Relaxed structures: TaSn2PtSe8

Sheets with different numbers of layers were taken from layered TaSn2PtSe8, stacked as in the bulk. Each sheet stands free in vacuum, and its atoms and in-plane lattice relaxed.

TaSn2PtSe8 (Pm), relaxed in rVV10:
{"group": "Pm", "cell": {"a": 8.87, "b": 3.797, "c": 9.258, "beta": 97.71}, "sites": [["Pt", "1a", 0.9959, 0, 0.9963], ["Se", "1a", 0.0463, 0, 0.7283], ["Se", "1a", 0.4646, 0, 0.8176], ["Se", "1a", 0.5143, 0, 0.195], ["Se", "1a", 0.9681, 0, 0.2674], ["Se", "1b", 0.1956, 0.5, 0.0346], ["Se", "1b", 0.2596, 0.5, 0.486], ["Se", "1b", 0.7384, 0.5, 0.5373], ["Se", "1b", 0.8019, 0.5, 0.9468], ["Sn", "1a", 0.5109, 0, 0.4978], ["Sn", "1b", 0.7417, 0.5, 0.2348], ["Ta", "1b", 0.2628, 0.5, 0.7581]]}

A sheet of TaSn2PtSe8 (Pm), 1 layer, relaxed in r2SCAN+D3(BJ):
12
Lattice="3.7087 0 0 0 13.0806 0 0 0 16.4118" pbc="T T F"
Se 0 4.309 6.653
Se 1.854 7.804 6.722
Se 0 11.014 6.656
Se 1.854 0.924 6.842
Ta 1.854 9.911 8.135
Sn 1.854 3.227 8.248
Pt 0 13.042 8.227
Sn 0 6.516 8.311
Se 1.854 12.038 9.645
Se 0 1.947 9.734
Se 0 8.937 9.707
Se 1.854 5.353 9.907

A sheet of TaSn2PtSe8 (Pm), 1 layer, relaxed in rVV10:
12
Lattice="3.7756 0 0 0 13.5701 0 0 0 16.4118" pbc="T T F"
Se 0 4.461 6.517
Se 1.888 8.268 6.674
Se 1.888 0.939 6.764
Se 0 11.39 6.84
Pt 0 0.004 8.209
Sn 1.888 3.325 8.156
Sn 0 6.678 8.225
Ta 1.888 10.168 8.328
Se 1.888 12.531 9.617
Se 0 2.07 9.704
Se 1.888 5.521 9.868
Se 0 9.279 9.888

A sheet of TaSn2PtSe8 (Pm), 2 layers, relaxed in r2SCAN+D3(BJ):
24
Lattice="3.7046 0 0 0 13.1679 0 0 0 22.372" pbc="T T F"
Se 0 4.394 6.476
Se 1.852 8.01 6.627
Se 0 11.128 6.739
Se 1.852 0.965 6.769
Sn 1.852 3.319 8.094
Sn 0 6.603 8.114
Pt 0 0.051 8.186
Ta 1.852 10.005 8.228
Se 0 2.103 9.621
Se 1.852 12.223 9.609
Se 1.852 5.471 9.72
Se 0 8.975 9.724
Se 0 11.16 12.656
Se 1.852 1.452 12.799
Se 0 4.635 12.779
Se 1.852 7.699 12.809
Ta 1.852 3.512 14.249
Pt 0 6.75 14.208
Sn 1.852 10.014 14.212
Sn 0 0.144 14.388
Se 1.852 5.747 15.625
Se 0 8.748 15.695
Se 0 2.577 15.833
Se 1.852 12.11 15.939

A sheet of TaSn2PtSe8 (Pm), 2 layers, relaxed in rVV10:
24
Lattice="3.7842 0 0 0 13.606 0 0 0 22.372" pbc="T T F"
Se 0 4.5 6.481
Se 1.892 8.382 6.632
Se 1.892 0.987 6.806
Se 0 11.501 6.862
Sn 1.892 3.401 8.146
Sn 0 6.757 8.148
Pt 0 0.063 8.258
Ta 1.892 10.256 8.323
Se 0 2.165 9.719
Se 1.892 12.605 9.657
Se 1.892 5.628 9.815
Se 0 9.312 9.845
Se 0 11.582 12.519
Se 1.892 1.613 12.715
Se 1.892 7.954 12.653
Se 0 4.762 12.794
Pt 0 7.001 14.088
Sn 1.892 10.343 14.084
Ta 1.892 3.563 14.29
Sn 0 0.107 14.351
Se 1.892 5.969 15.504
Se 0 9.05 15.595
Se 0 2.747 15.899
Se 1.892 12.463 15.916
